Relaxed structures: HfSn3S8

Biaxial strain was applied to HfSn3S8 in the (100) plane. Positive strain is tensile. Indices refer to the conventional cell of the ordered crystal (C2/m). On the hexagonal axes of the simpler crystal in which Sn and Hf aren't told apart, (100) is of the type {0001}. The atoms and the rest of the lattice relaxed, so that the only stress is the imposed one.

HfSn3S8 (C2/m), relaxed in PBE+D3(BJ) (VASP):
{"group": "C2/m", "cell": {"a": 13.173, "b": 3.646, "c": 12.696, "beta": 118.01}, "sites": [["Hf", "2c", 0, 0, 0.5], ["S", "4i", 0.1254, 0.5, 0.4811], ["S", "4i", 0.1264, 0, 0.2303], ["S", "4i", 0.1275, 0.5, 0.9797], ["S", "4i", 0.1275, 0, 0.728], ["Sn", "2a", 0, 0, 0], ["Sn", "4i", 0.0013, 0.5, 0.7497]]}

HfSn3S8 (C2/m), +0.5% biaxial strain in the (100) plane, relaxed in r2SCAN+D3(BJ) (VASP):
{"group": "C2/m", "cell": {"a": 13.387, "b": 3.663, "c": 12.753, "beta": 117.77}, "sites": [["Hf", "2c", 0, 0, 0.5], ["S", "4i", 0.1211, 0.5, 0.4783], ["S", "4i", 0.1222, 0, 0.228], ["S", "4i", 0.1229, 0, 0.7268], ["S", "4i", 0.1231, 0.5, 0.9779], ["Sn", "2a", 0, 0, 0], ["Sn", "4i", 0.0011, 0.5, 0.7502]]}

HfSn3S8 (C2/m), +0.5% biaxial strain in the (100) plane, relaxed in PBE+D3(BJ) (VASP):
{"group": "C2/m", "cell": {"a": 13.146, "b": 3.665, "c": 12.76, "beta": 118.2}, "sites": [["Hf", "2c", 0, 0, 0.5], ["S", "4i", 0.1251, 0.5, 0.4809], ["S", "4i", 0.1264, 0, 0.2302], ["S", "4i", 0.1273, 0, 0.7278], ["S", "4i", 0.1274, 0.5, 0.9796], ["Sn", "2a", 0, 0, 0], ["Sn", "4i", 0.0012, 0.5, 0.7498]]}

HfSn3S8 (C2/m), +1% biaxial strain in the (100) plane, relaxed in r2SCAN+D3(BJ) (VASP):
{"group": "C2/m", "cell": {"a": 13.362, "b": 3.681, "c": 12.816, "beta": 117.97}, "sites": [["Hf", "2c", 0, 0, 0.5], ["S", "4i", 0.1208, 0.5, 0.4781], ["S", "4i", 0.1221, 0, 0.2279], ["S", "4i", 0.1227, 0, 0.7266], ["S", "4i", 0.123, 0.5, 0.9778], ["Sn", "2a", 0, 0, 0], ["Sn", "4i", 0.0011, 0.5, 0.7503]]}

HfSn3S8 (C2/m), +1% biaxial strain in the (100) plane, relaxed in PBE+D3(BJ) (VASP):
{"group": "C2/m", "cell": {"a": 13.117, "b": 3.683, "c": 12.823, "beta": 118.38}, "sites": [["Hf", "2c", 0, 0, 0.5], ["S", "4i", 0.1248, 0.5, 0.4807], ["S", "4i", 0.1264, 0, 0.2301], ["S", "4i", 0.127, 0, 0.7277], ["S", "4i", 0.1274, 0.5, 0.9795], ["Sn", "2a", 0, 0, 0], ["Sn", "4i", 0.0011, 0.5, 0.7498]]}

HfSn3S8 (C2/m), +1.5% biaxial strain in the (100) plane, relaxed in r2SCAN+D3(BJ) (VASP):
{"group": "C2/m", "cell": {"a": 13.334, "b": 3.7, "c": 12.879, "beta": 118.15}, "sites": [["Hf", "2c", 0, 0, 0.5], ["S", "4i", 0.1205, 0.5, 0.4778], ["S", "4i", 0.1221, 0, 0.2278], ["S", "4i", 0.1224, 0, 0.7265], ["S", "4i", 0.123, 0.5, 0.9778], ["Sn", "2a", 0, 0, 0], ["Sn", "4i", 0.001, 0.5, 0.7503]]}

HfSn3S8 (C2/m), +1.5% biaxial strain in the (100) plane, relaxed in PBE+D3(BJ) (VASP):
{"group": "C2/m", "cell": {"a": 13.09, "b": 3.701, "c": 12.887, "beta": 118.63}, "sites": [["Hf", "2c", 0, 0, 0.5], ["S", "4i", 0.1245, 0.5, 0.4806], ["S", "4i", 0.1264, 0, 0.2301], ["S", "4i", 0.1269, 0, 0.7277], ["S", "4i", 0.1274, 0.5, 0.9797], ["Sn", "2a", 0, 0, 0], ["Sn", "4i", 0.0011, 0.5, 0.7499]]}

HfSn3S8 (C2/m), +1.5% biaxial strain in the (100) plane, other dimensions held, relaxed in r2SCAN+D3(BJ) (VASP):
{"group": "C2/m", "cell": {"a": 13.455, "b": 3.7, "c": 12.879, "beta": 117.93}, "sites": [["Hf", "2c", 0, 0, 0.5], ["S", "4i", 0.1193, 0.5, 0.4774], ["S", "4i", 0.1208, 0, 0.2273], ["S", "4i", 0.1213, 0, 0.726], ["S", "4i", 0.1218, 0.5, 0.9773], ["Sn", "2a", 0, 0, 0], ["Sn", "4i", 0.0011, 0.5, 0.7504]]}

HfSn3S8 (C2/m), +1.5% biaxial strain in the (100) plane, other dimensions held, relaxed in PBE+D3(BJ) (VASP):
{"group": "C2/m", "cell": {"a": 13.216, "b": 3.701, "c": 12.887, "beta": 118.37}, "sites": [["Hf", "2c", 0, 0, 0.5], ["S", "4i", 0.1232, 0.5, 0.48], ["S", "4i", 0.125, 0, 0.2295], ["S", "4i", 0.1257, 0, 0.7271], ["S", "4i", 0.1261, 0.5, 0.9792], ["Sn", "2a", 0, 0, 0], ["Sn", "4i", 0.0013, 0.5, 0.75]]}
